Relaxed structures: ScTi3

One point defect at a time was put into ScTi3: Sc vacancy; Ti vacancy; Ti interstitial. The perfect cell has 24 atoms. Its lattice was held, and the atoms relaxed.

ScTi3 (P63/mmc), relaxed in r2SCAN (our DFT code):
{"group": "P6_3/mmc", "cell": {"a": 6.079, "c": 4.709}, "sites": [["Sc", "2c", "1/3", "2/3", 0.25], ["Ti", "6h", 0.1609, 0.3218, 0.75]]}

ScTi3 (P63/mmc), relaxed in PBEsol (Quantum ESPRESSO):
{"group": "P6_3/mmc", "cell": {"a": 5.995, "c": 4.657}, "sites": [["Sc", "2d", "1/3", "2/3", 0.75], ["Ti", "6h", 0.1609, 0.3218, 0.25]]}

A neutral Sc vacancy in ScTi3 (P63/mmc), 24-atom cell, relaxed in r2SCAN (our DFT code):
{"group": "R32", "cell": {"a": 10.529, "c": 14.127}, "sites": [["Sc", "6c", 0, 0, 0.1654], ["Sc", "9d", 0, 0.3273, 0], ["Ti", "9d", 0, 0.8208, 0], ["Ti", "9e", 0, 0.509, 0.5], ["Ti", "18f", 0, 0.5012, 0.836], ["Ti", "18f", 0.002, 0.836, 0.664]]}

A neutral Sc vacancy in ScTi3 (P63/mmc), 24-atom cell, relaxed in PBEsol (Quantum ESPRESSO):
{"group": "R32", "cell": {"a": 10.384, "c": 13.972}, "sites": [["Sc", "6c", 0, 0, 0.3349], ["Sc", "9e", 0, 0.328, 0.5], ["Ti", "9d", 0, 0.5084, 0], ["Ti", "9e", 0, 0.8198, 0.5], ["Ti", "18f", 0.0003, 0.8344, 0.1644], ["Ti", "18f", 0.0011, 0.5016, 0.6647]]}

A neutral Ti vacancy in ScTi3 (P63/mmc), 24-atom cell, relaxed in r2SCAN (our DFT code):
23
Lattice="6.0791 0 4.7089 -3.0395 5.2646 4.7089 -3.0395 -5.2646 4.7089" pbc="T T T"
Ti -1.466 -0.781 3.44
Ti 1.466 -0.803 3.481
Ti -0.038 1.725 3.519
Ti 4.529 0.858 5.847
Ti -1.738 -4.555 5.878
Sc -2.969 -1.822 5.869
Sc 2.969 -1.822 5.903
Ti -1.444 0.9 5.917
Ti 1.444 0.9 5.855
Sc 0 3.554 5.886
Ti -3.036 3.478 5.954
Sc -0.009 -3.423 8.046
Ti 3.04 -3.58 8.241
Ti -4.615 -0.861 8.217
Sc 3.04 1.759 8.241
Ti -1.466 -0.803 8.291
Ti 1.466 -0.781 8.333
Ti 0.038 1.725 8.254
Ti 1.576 4.404 8.264
Sc -3.03 1.842 8.435
Ti -0.003 -1.786 10.527
Ti -1.301 0.71 10.603
Ti 1.55 0.858 10.634

A neutral Ti vacancy in ScTi3 (P63/mmc), 24-atom cell, relaxed in PBEsol (Quantum ESPRESSO):
23
Lattice="5.995 0 4.6575 -2.9975 5.1919 4.6575 -2.9975 -5.1919 4.6575" pbc="T T T"
Ti -1.452 -0.764 3.4
Ti 1.444 -0.777 3.446
Ti -0.037 1.707 3.484
Ti -1.73 -4.514 5.81
Sc -2.91 -1.795 5.812
Sc 2.91 -1.795 5.831
Ti 4.46 0.847 5.774
Ti 1.426 0.873 5.789
Sc 0 3.5 5.822
Ti -1.426 0.873 5.854
Ti -2.997 3.407 5.89
Sc -0.012 -3.363 7.923
Ti -4.557 -0.839 8.126
Ti 2.998 -3.512 8.151
Ti -1.444 -0.777 8.197
Ti 1.452 -0.764 8.244
Ti 0.037 1.707 8.16
Sc 2.998 1.737 8.151
Ti 1.56 4.352 8.175
Sc -2.985 1.829 8.378
Ti -0.001 -1.785 10.411
Ti -1.268 0.678 10.491
Ti 1.535 0.847 10.527

A neutral Ti interstitial in ScTi3 (P63/mmc), 24-atom cell, relaxed in r2SCAN (our DFT code):
{"group": "P-1", "cell": {"a": 7.69, "b": 7.69, "c": 7.69, "alpha": 86.42, "beta": 86.42, "gamma": 86.42}, "sites": [["Sc", "2i", 0.0889, 0.4103, 0.7605], ["Sc", "2i", 0.3108, 0.9153, 0.5935], ["Sc", "2i", 0.4291, 0.758, 0.0793], ["Ti", "1b", 0, 0, 0.5], ["Ti", "2i", 0.0805, 0.7531, 0.8885], ["Ti", "2i", 0.087, 0.9114, 0.198], ["Ti", "2i", 0.0935, 0.2997, 0.4061], ["Ti", "2i", 0.2432, 0.0751, 0.9228], ["Ti", "2i", 0.2447, 0.4275, 0.0936], ["Ti", "2i", 0.247, 0.6119, 0.4189], ["Ti", "2i", 0.3728, 0.0954, 0.2464], ["Ti", "2i", 0.4104, 0.2741, 0.5654], ["Ti", "2i", 0.4328, 0.5828, 0.7422]]}

A neutral Ti interstitial in ScTi3 (P63/mmc), 24-atom cell, relaxed in PBEsol (Quantum ESPRESSO):
{"group": "P-1", "cell": {"a": 7.592, "b": 7.592, "c": 7.592, "alpha": 86.3, "beta": 86.3, "gamma": 86.3}, "sites": [["Sc", "2i", 0.0839, 0.405, 0.6891], ["Sc", "2i", 0.2415, 0.9209, 0.5695], ["Sc", "2i", 0.4087, 0.7612, 0.0903], ["Ti", "1c", 0, 0.5, 0], ["Ti", "2i", 0.0749, 0.9228, 0.2419], ["Ti", "2i", 0.0888, 0.8022, 0.9122], ["Ti", "2i", 0.0958, 0.2469, 0.3708], ["Ti", "2i", 0.248, 0.1121, 0.9201], ["Ti", "2i", 0.276, 0.565, 0.4098], ["Ti", "2i", 0.3009, 0.4062, 0.0935], ["Ti", "2i", 0.3861, 0.5805, 0.7534], ["Ti", "2i", 0.4172, 0.2567, 0.5664], ["Ti", "2i", 0.429, 0.0942, 0.2455]]}
